Relaxed structures: Hf2ZrCN2

Films of Hf2ZrCN2 were cut with (001), (010) or (100) faces. Each has the bulk's composition, and bare surfaces. Indices refer to the conventional cell of the ordered crystal (Immm). The in-plane lattice was held at the bulk's, and all atoms relaxed.

Hf2ZrCN2 (Immm), relaxed in PBEsol:
{"group": "Immm", "cell": {"a": 3.222, "b": 4.55, "c": 9.687}, "sites": [["C", "2d", 0, 0.5, 0], ["Hf", "4i", 0, 0, 0.3355], ["N", "4j", 0, 0.5, 0.3305], ["Zr", "2a", 0, 0, 0]]}

Hf2ZrCN2 (Immm), relaxed in r2SCAN+SOC:
{"group": "Immm", "cell": {"a": 3.24, "b": 4.577, "c": 9.753}, "sites": [["C", "2d", 0, 0.5, 0], ["Hf", "4i", 0, 0, 0.3364], ["N", "4j", 0, 0.5, 0.3297], ["Zr", "2a", 0, 0, 0]]}

The (001) surface of Hf2ZrCN2 (Immm), 9.7 Å film, relaxed in r2SCAN:
12
Lattice="4.5779 0 0 0 3.2413 0 0 0 21.1268" pbc="T T F"
Hf 0 0 6.605
N 2.289 0 6.614
Zr 2.289 1.621 8.049
C 0 1.621 8.083
Hf 0 0 9.735
N 2.289 0 9.791
N 0 1.621 11.336
Hf 2.289 1.621 11.392
C 2.289 0 13.044
Zr 0 0 13.078
N 0 1.621 14.513
Hf 2.289 1.621 14.522

The (001) surface of Hf2ZrCN2 (Immm), 9.7 Å film, relaxed in PBEsol:
12
Lattice="4.5497 0 0 0 3.2219 0 0 0 21.1268" pbc="T T F"
Hf 0 0 6.642
N 2.275 0 6.624
C 0 1.611 8.1
Zr 2.275 1.611 8.08
Hf 0 0 9.75
N 2.275 0 9.79
N 0 1.611 11.337
Hf 2.275 1.611 11.377
Zr 0 0 13.046
C 2.275 0 13.027
N 0 1.611 14.503
Hf 2.275 1.611 14.484

The (001) surface of Hf2ZrCN2 (Immm), 9.7 Å film, relaxed in r2SCAN+SOC:
12
Lattice="4.5769 0 0 0 3.2395 0 0 0 21.1268" pbc="T T F"
Hf 0 0 6.606
N 2.288 0 6.615
Zr 2.288 1.62 8.049
C 0 1.62 8.084
Hf 0 0 9.735
N 2.288 0 9.791
N 0 1.62 11.335
Hf 2.288 1.62 11.391
C 2.288 0 13.042
Zr 0 0 13.077
N 0 1.62 14.512
Hf 2.288 1.62 14.521

The (010) surface of Hf2ZrCN2 (Immm), 11.4 Å film, relaxed in r2SCAN:
30
Lattice="9.7573 0 0 0 3.2413 0 0 0 22.0994" pbc="T T F"
C 0 0 6.432
N 3.239 0 6.483
N 6.518 0 6.483
Hf 1.606 1.621 6.589
Zr 4.879 1.621 6.554
Hf 8.151 1.621 6.589
N 1.659 1.621 8.735
C 4.879 1.621 8.726
N 8.098 1.621 8.735
Zr 0 0 8.792
Hf 3.288 0 8.79
Hf 6.47 0 8.79
C 0 0 11.05
N 3.205 0 11.05
N 6.552 0 11.05
Hf 1.601 1.621 11.05
Zr 4.879 1.621 11.05
Hf 8.156 1.621 11.05
Zr 0 0 13.307
Hf 3.288 0 13.31
Hf 6.47 0 13.31
N 1.659 1.621 13.365
C 4.879 1.621 13.374
N 8.098 1.621 13.365
Hf 1.606 1.621 15.511
Zr 4.879 1.621 15.546
Hf 8.151 1.621 15.511
N 3.239 0 15.616
N 6.518 0 15.616
C 0 0 15.667

The (010) surface of Hf2ZrCN2 (Immm), 11.4 Å film, relaxed in PBEsol:
30
Lattice="9.6873 0 0 0 3.2219 0 0 0 22.0994" pbc="T T F"
C 0 0 6.457
N 3.222 0 6.5
N 6.466 0 6.5
Hf 1.603 1.611 6.616
Zr 4.844 1.611 6.58
Hf 8.085 1.611 6.616
C 4.844 1.611 8.746
Zr 0 0 8.799
Hf 3.254 0 8.8
Hf 6.433 0 8.8
N 1.641 1.611 8.755
N 8.046 1.611 8.755
C 0 0 11.05
N 3.193 0 11.05
N 6.494 0 11.05
Hf 1.599 1.611 11.05
Zr 4.844 1.611 11.05
Hf 8.088 1.611 11.05
Zr 0 0 13.3
Hf 3.254 0 13.299
Hf 6.433 0 13.299
N 1.641 1.611 13.344
N 8.046 1.611 13.344
C 4.844 1.611 13.354
Hf 1.603 1.611 15.483
Zr 4.844 1.611 15.52
Hf 8.085 1.611 15.483
C 0 0 15.642
N 3.222 0 15.599
N 6.466 0 15.599

The (010) surface of Hf2ZrCN2 (Immm), 11.4 Å film, relaxed in r2SCAN+SOC:
30
Lattice="9.7531 0 0 0 3.2395 0 0 0 22.0994" pbc="T T F"
C 0 0 6.433
N 3.237 0 6.484
N 6.516 0 6.484
Hf 1.605 1.62 6.59
Zr 4.877 1.62 6.555
Hf 8.148 1.62 6.59
N 1.659 1.62 8.735
C 4.877 1.62 8.726
N 8.094 1.62 8.735
Zr 0 0 8.793
Hf 3.286 0 8.791
Hf 6.467 0 8.791
C 0 0 11.05
N 3.203 0 11.05
N 6.55 0 11.05
Hf 1.6 1.62 11.05
Zr 4.877 1.62 11.05
Hf 8.153 1.62 11.05
Zr 0 0 13.307
Hf 3.286 0 13.309
Hf 6.467 0 13.309
N 1.659 1.62 13.364
C 4.877 1.62 13.374
N 8.094 1.62 13.364
Hf 1.605 1.62 15.509
Zr 4.877 1.62 15.545
Hf 8.148 1.62 15.509
N 3.237 0 15.615
N 6.516 0 15.615
C 0 0 15.667

The (100) surface of Hf2ZrCN2 (Immm), 9.7 Å film, relaxed in r2SCAN:
36
Lattice="9.7573 0 0 0 4.5779 0 0 0 21.0548" pbc="T T F"
C 4.879 0 6.482
Zr 4.879 2.289 6.47
N 1.618 0 6.622
N 8.14 0 6.622
Hf 1.668 2.289 6.625
Hf 8.089 2.289 6.625
Zr 0 0 8.027
Hf 3.294 0 7.996
Hf 6.463 0 7.996
C 0 2.289 8.067
N 3.197 2.289 8.064
N 6.56 2.289 8.064
Zr 4.879 2.289 9.637
N 1.655 0 9.737
C 4.879 0 9.71
N 8.102 0 9.737
Hf 1.604 2.289 9.753
Hf 8.154 2.289 9.753
Hf 3.275 0 11.302
Hf 6.482 0 11.302
C 0 2.289 11.345
N 3.223 2.289 11.318
N 6.534 2.289 11.318
Zr 0 0 11.417
N 1.682 0 12.991
C 4.879 0 12.987
N 8.076 0 12.991
Zr 4.879 2.289 13.028
Hf 1.584 2.289 13.059
Hf 8.173 2.289 13.059
Hf 3.211 0 14.43
Hf 6.547 0 14.43
N 3.261 2.289 14.433
N 6.496 2.289 14.433
Zr 0 0 14.584
C 0 2.289 14.572

The (100) surface of Hf2ZrCN2 (Immm), 9.7 Å film, relaxed in PBEsol:
36
Lattice="9.6873 0 0 0 4.5497 0 0 0 21.0548" pbc="T T F"
C 4.844 0 6.51
Zr 4.844 2.275 6.546
N 1.605 0 6.619
N 8.083 0 6.619
Hf 1.649 2.275 6.645
Hf 8.038 2.275 6.645
Hf 3.258 0 8.031
Hf 6.429 0 8.031
Zr 0 0 8.057
C 0 2.275 8.073
N 3.184 2.275 8.077
N 6.503 2.275 8.077
N 1.641 0 9.734
C 4.844 0 9.721
N 8.047 0 9.734
Zr 4.844 2.275 9.663
Hf 1.602 2.275 9.751
Hf 8.085 2.275 9.751
Hf 3.242 0 11.304
Hf 6.446 0 11.304
C 0 2.275 11.333
N 3.203 2.275 11.321
N 6.484 2.275 11.321
Zr 0 0 11.392
N 1.659 0 12.978
C 4.844 0 12.982
N 8.028 0 12.978
Hf 1.586 2.275 13.024
Zr 4.844 2.275 12.998
Hf 8.102 2.275 13.024
Hf 3.195 0 14.409
Hf 6.493 0 14.409
N 3.239 2.275 14.436
N 6.448 2.275 14.436
Zr 0 0 14.509
C 0 2.275 14.545

The (100) surface of Hf2ZrCN2 (Immm), 9.7 Å film, relaxed in r2SCAN+SOC:
36
Lattice="9.7531 0 0 0 4.5769 0 0 0 21.0548" pbc="T T F"
C 4.877 0 6.484
Zr 4.877 2.288 6.463
N 1.618 0 6.624
N 8.135 0 6.624
Hf 1.67 2.288 6.629
Hf 8.083 2.288 6.629
Zr 0 0 8.025
Hf 3.294 0 7.997
Hf 6.459 0 7.997
C 0 2.288 8.069
N 3.196 2.288 8.066
N 6.557 2.288 8.066
Zr 4.877 2.288 9.637
N 1.656 0 9.738
C 4.877 0 9.71
N 8.097 0 9.738
Hf 1.602 2.288 9.754
Hf 8.151 2.288 9.754
Hf 3.275 0 11.301
Hf 6.478 0 11.301
C 0 2.288 11.345
N 3.221 2.288 11.317
N 6.533 2.288 11.317
Zr 0 0 11.418
N 1.68 0 12.989
C 4.877 0 12.985
N 8.073 0 12.989
Zr 4.877 2.288 13.029
Hf 1.583 2.288 13.058
Hf 8.17 2.288 13.058
Hf 3.206 0 14.426
Hf 6.547 0 14.426
N 3.258 2.288 14.431
N 6.495 2.288 14.431
Zr 0 0 14.592
C 0 2.288 14.57
